Tetragonal LiInO2 from first principles

LiInO2 was derived from LiAlO2 (P41212) by replacing Al by In.

Structure relaxed by PBEsol in the program VASP. Also run on that structure: the hybrid HSE06@PBE (GPAW) and mBJ (VASP). Relaxed separately: the machine-learned potential SevenNet-0+D3(BJ).

Computing times, on virtual CPUs of a shared Intel Xeon server
Method | k-points | One run
PBEsol (VASP) | 5×5×4 | not given
mBJ (VASP) | 5×5×4 | not given
HSE06@PBE (GPAW) | 3×3×2 | 2.9 min on 4 CPUs
SevenNet-0+D3(BJ) | n/a | under 1 s on 1 CPU
One run is the wall time to compute the 16-atom cell from scratch, at fixed geometry with those k-points, plus any analysis of its bands, orbitals and charges, which differs between methods.

Tetragonal, P41212 (No. 92), with a = 5.705 Å, c = 6.621 Å
Li 4a (0.814, 0.814, 0)
O 8b (0.326, 0.306, 0.253)
In 4a (0.170, 0.170, 0)

Li has 4 O at 1.94 to 2.06 Å; In has 4 O at 2.05 to 2.08 Å.

At 0 K, PBEsol finds no imaginary vibration at the zone centre.

Property | Method and value
Band gap (eV) | PBEsol gives 1.72, HSE06@PBE gives 3.20, mBJ gives 3.62
Formation energy (eV/atom) | PBEsol gives −1.722, SevenNet-0+D3(BJ) gives −1.762
Volume per atom (Å³) | PBEsol gives 13.47, SevenNet-0+D3(BJ) gives 13.54
Mean static permittivity | PBEsol gives 7.8
Bulk modulus (GPa) | PBEsol gives 67, SevenNet-0+D3(BJ) gives 67
Harmonic-mean electron mass (m_e) | PBEsol gives 0.335, mBJ gives 0.491
Harmonic-mean hole mass (m_e) | PBEsol gives 1.17, mBJ gives 1.80
Long-wavelength refractive index | PBEsol gives 1.98
Shear modulus (GPa) | PBEsol gives 22, SevenNet-0+D3(BJ) gives 22
Debye temperature from elasticity (K) | PBEsol gives 302, SevenNet-0+D3(BJ) gives 302
Highest TO phonon at Γ (cm⁻¹) | PBEsol gives 622, SevenNet-0+D3(BJ) gives 602

In PBEsol the gap is direct; the valence edge is mainly O p; the conduction edge is mainly O p, In s and O s.

A sample of this composition has been made, with a cell that fits I41/amd (Glaum et al., 1991).